Relaxed structures: HfWN2

Films of HfWN2 with (11-20) faces were cut to different thicknesses. Each has the bulk's composition, and bare surfaces. Indices refer to the conventional cell of the ordered crystal (P-6m2). The in-plane lattice was held at the bulk's, and all atoms relaxed.

The (11-20) surface of HfWN2 (P-6m2), 4.4 Å film, relaxed in PBEsol (Quantum ESPRESSO):
12
Lattice="5.8446 0 0 0 5.0571 0 0 0 15.9197" pbc="T T F"
Hf 2.922 4.338 6.481
N 1.374 0.736 6.637
N 4.471 0.736 6.637
W 0 4.319 6.681
Hf 2.922 1.616 7.96
W 0 1.762 7.96
N 1.458 3.352 7.96
N 4.386 3.352 7.96
W 0 4.319 9.239
N 1.374 0.736 9.283
N 4.471 0.736 9.283
Hf 2.922 4.338 9.439

The (11-20) surface of HfWN2 (P-6m2), 5.8 Å film, relaxed in PBEsol (Quantum ESPRESSO):
16
Lattice="5.8446 0 0 0 5.0571 0 0 0 17.3796" pbc="T T F"
Hf 2.922 4.321 6.437
N 1.387 0.719 6.656
N 4.457 0.719 6.656
W 0 4.338 6.698
W 0 1.708 7.944
Hf 2.922 1.676 7.877
N 1.403 3.374 7.94
N 4.442 3.374 7.94
N 1.403 0.845 9.439
N 4.442 0.845 9.439
W 0 4.237 9.436
Hf 2.922 4.204 9.502
W 0 1.81 10.682
N 1.387 3.247 10.724
N 4.457 3.247 10.724
Hf 2.922 1.792 10.943

The (11-20) surface of HfWN2 (P-6m2), 7.3 Å film, relaxed in PBEsol (Quantum ESPRESSO):
20
Lattice="5.8446 0 0 0 5.0571 0 0 0 18.8395" pbc="T T F"
Hf 2.922 4.333 6.421
N 1.371 0.711 6.651
N 4.474 0.711 6.651
W 0 4.314 6.679
Hf 2.922 1.67 7.848
W 0 1.717 7.957
N 1.375 3.364 7.972
N 4.47 3.364 7.972
N 1.369 0.881 9.42
N 4.476 0.881 9.42
W 0 4.204 9.42
Hf 2.922 4.236 9.42
W 0 1.717 10.883
N 1.375 3.364 10.868
N 4.47 3.364 10.868
Hf 2.922 1.67 10.991
N 1.371 0.711 12.189
N 4.474 0.711 12.189
W 0 4.314 12.161
Hf 2.922 4.333 12.418

The (11-20) surface of HfWN2 (P-6m2), 8.8 Å film, relaxed in PBEsol (Quantum ESPRESSO):
24
Lattice="5.8446 0 0 0 5.0571 0 0 0 20.2994" pbc="T T F"
Hf 2.922 4.333 6.409
N 1.374 0.709 6.645
N 4.471 0.709 6.645
W 0 4.31 6.69
Hf 2.922 1.676 7.83
W 0 1.718 7.942
N 1.368 3.367 7.981
N 4.476 3.367 7.981
N 1.36 0.861 9.422
N 4.485 0.861 9.422
W 0 4.214 9.448
Hf 2.922 4.217 9.408
W 0 1.686 10.852
Hf 2.922 1.689 10.891
N 1.36 3.39 10.878
N 4.485 3.39 10.878
N 1.368 0.838 12.319
N 4.476 0.838 12.319
W 0 4.247 12.358
Hf 2.922 4.205 12.469
W 0 1.782 13.609
N 1.374 3.237 13.654
N 4.471 3.237 13.654
Hf 2.922 1.805 13.891
